Relaxed structures: Sc3InN4

Films of Sc3InN4 with (010) faces were cut to different thicknesses. Each has the bulk's composition, and bare surfaces. Indices refer to the conventional cell of the ordered crystal (P21/m). On the cubic axes of the simpler crystal in which Sc and In aren't told apart, (010) is of the type {110}. The in-plane lattice was held at the bulk's, and all atoms relaxed.

Sc3InN4 (P21/m), relaxed in PBE (VASP):
{"group": "P2_1/m", "cell": {"a": 5.576, "b": 3.239, "c": 10.701, "beta": 99.64}, "sites": [["In", "2e", 0.3707, 0.75, 0.3718], ["N", "2e", 0.0136, 0.25, 0.7543], ["N", "2e", 0.2395, 0.25, 0.5024], ["N", "2e", 0.2478, 0.75, 0.0019], ["N", "2e", 0.4968, 0.75, 0.7575], ["Sc", "2e", 0.1227, 0.25, 0.1231], ["Sc", "2e", 0.1282, 0.75, 0.6265], ["Sc", "2e", 0.3763, 0.25, 0.8762]]}

The (010) surface of Sc3InN4 (P21/m), 4.9 Å film, relaxed in PBE (VASP):
24
Lattice="10.7005 0 0 -0.9341 5.4973 0 0 0 16.2394" pbc="T T F"
In 3.628 1.757 6.452
N 4.461 3.689 6.493
Sc 6.697 1.178 6.58
N 10.425 1.382 6.577
N 7.627 2.937 6.58
Sc 0.796 3.429 6.596
Sc 8.584 4.961 6.642
N 1.696 5.349 6.581
N 8.069 0.22 8.12
Sc 1.217 0.704 8.12
N 5.31 1.041 8.12
Sc 9.124 2.179 8.12
N 1.955 2.74 8.12
In 6.047 3.624 8.12
N -0.701 4.199 8.12
Sc 3.256 4.6 8.12
Sc 0.796 3.429 9.643
Sc 8.584 4.961 9.597
Sc 6.697 1.178 9.659
N 10.425 1.382 9.663
N 7.627 2.937 9.66
N 4.461 3.689 9.746
N 1.696 5.349 9.658
In 3.628 1.757 9.787

The (010) surface of Sc3InN4 (P21/m), 6.5 Å film, relaxed in PBE (VASP):
32
Lattice="10.7005 0 0 -0.9341 5.4973 0 0 0 17.8591" pbc="T T F"
N 7.66 2.675 6.49
N 4.597 4.076 6.512
Sc 6.622 0.777 6.611
In 3.648 1.987 6.579
Sc 8.612 4.871 6.63
N -0.176 1.369 6.683
Sc 0.786 3.398 6.689
N 1.73 5.409 6.657
N 8.084 0.061 7.941
In 6.167 3.443 7.899
Sc 1.243 0.679 8.03
N 5.211 1.253 8.026
Sc 9.03 2.087 7.967
N -0.702 4.137 7.976
Sc 3.252 4.753 7.99
N 2.136 2.76 8.104
N 7.63 2.738 9.755
N 4.555 4.244 9.833
Sc 8.523 4.818 9.829
Sc 6.514 0.745 9.869
N 10.468 1.361 9.883
Sc 0.736 3.411 9.893
N 1.682 5.436 9.918
In 3.599 2.055 9.96
N 8.036 0.088 11.202
Sc 1.155 0.626 11.229
Sc 8.981 2.1 11.17
N 9.942 4.128 11.176
Sc 3.144 4.721 11.248
N 5.169 1.421 11.348
In 6.118 3.511 11.28
N 2.106 2.823 11.369

The (010) surface of Sc3InN4 (P21/m), 8.1 Å film, relaxed in PBE (VASP):
40
Lattice="10.7005 0 0 -0.9341 5.4973 0 0 0 19.4788" pbc="T T F"
In 3.602 1.9 6.457
N 7.644 2.784 6.549
N 4.501 3.87 6.49
Sc 6.674 0.988 6.603
N -0.233 1.388 6.649
N 1.695 5.404 6.595
Sc 0.748 3.412 6.651
Sc 8.584 4.909 6.665
N 8.058 0.119 8.029
In 6.098 3.5 8.004
Sc 3.225 4.726 7.98
Sc 1.215 0.716 8.082
N 5.228 1.182 8.062
Sc 9.059 2.118 8.104
N 2.057 2.773 8.1
N 9.976 4.167 8.073
Sc 6.556 0.733 9.739
N 10.441 1.358 9.739
In 3.668 1.993 9.739
N 7.599 2.774 9.739
Sc 0.799 3.491 9.739
N 4.641 4.082 9.739
Sc 8.553 4.862 9.739
N 1.716 5.445 9.739
Sc 1.215 0.716 11.397
N 5.228 1.182 11.417
Sc 9.059 2.118 11.375
N 2.057 2.773 11.379
N 9.976 4.167 11.406
N 8.058 0.119 11.45
In 6.098 3.5 11.475
Sc 3.225 4.726 11.499
N -0.233 1.388 12.83
Sc 0.748 3.412 12.827
Sc 8.584 4.909 12.813
Sc 6.674 0.988 12.876
N 7.644 2.784 12.93
N 1.695 5.404 12.883
In 3.602 1.9 13.021
N 4.501 3.87 12.988
